Hf2TiSeS5 (P1)

This crystal was derived from Hf2TiSe6 (R-3; itself made from HfSe2 by substitution) by replacing 83.3% of the Se by S in an ordered pattern.

r2SCAN+D3(BJ): meta-GGA DFT (our DFT code), gave the structure
HSE06+D3(BJ): hybrid DFT (VASP), relaxed for itself
rVV10: plane-wave DFT (our DFT code), relaxed for itself

Computing times, on virtual CPUs of a shared AMD EPYC server
Method | k-points | One run
r2SCAN+D3(BJ) (our DFT code) | 6×6×6 | 4.2 min on 1 CPU
rVV10 (our DFT code) | 6×6×6 | 2.6 min on 1 CPU
HSE03 (VASP) | 3×3×3 | not given
HSE06+D3(BJ) (VASP) | 3×3×3 | not given
One run is the wall time to compute the 9-atom cell from scratch, at fixed geometry with those k-points, plus any analysis of its bands, orbitals and charges, which differs between methods. Semilocal runs correct the energies, forces and stresses of HSE03 (VASP) and HSE06+D3(BJ) (VASP) for a coarse k-mesh, and a single run's time leaves them out.

The formation energy's elemental references include the S8 molecule. HSE06+D3(BJ) (VASP): In tests on layered crystals, this functional made a layer's own lattice about 1% too small, and put the layers about 3% too close. The HSE06+D3(BJ) k-mesh is coarse, which can put its gap about 0.05 eV off.

Band gap (eV): r2SCAN+D3(BJ) gives 0.73, HSE06+D3(BJ) gives 0.96, rVV10 gives 0.42
Formation energy (eV/atom): r2SCAN+D3(BJ) gives −1.723, HSE06+D3(BJ) gives −1.700, rVV10 gives −1.533
Volume per atom (Å³): r2SCAN+D3(BJ) gives 21.79, HSE06+D3(BJ) gives 20.36, rVV10 gives 22.25
Bulk modulus (GPa): rVV10 gives 40

In r2SCAN+D3(BJ) the gap is indirect; the valence edge is mainly S p and Se p; the conduction edge is mainly Ti d and Hf d.

At 0 K, r2SCAN+D3(BJ) finds no imaginary vibration at the zone centre.

data_Hf2TiSeS5
_symmetry_space_group_name_H-M 'P1'
_symmetry_Int_Tables_number 1
_cell_length_a 6.198
_cell_length_b 6.199
_cell_length_c 6.884
_cell_angle_alpha 63.25
_cell_angle_beta 63.51
_cell_angle_gamma 60.09
loop_
_atom_site_label
_atom_site_fract_x
_atom_site_fract_y
_atom_site_fract_z
Ti1 0.0024 0.9962 0.0019
S1 0.0785 0.756 0.7625
S2 0.9174 0.2403 0.2428
Se1 0.7647 0.4122 0.7334
S3 0.5979 0.9213 0.2428
S4 0.4016 0.0797 0.7625
S5 0.2456 0.5935 0.2432
Hf1 0.6645 0.6689 0.0052
Hf2 0.3275 0.3319 0.0058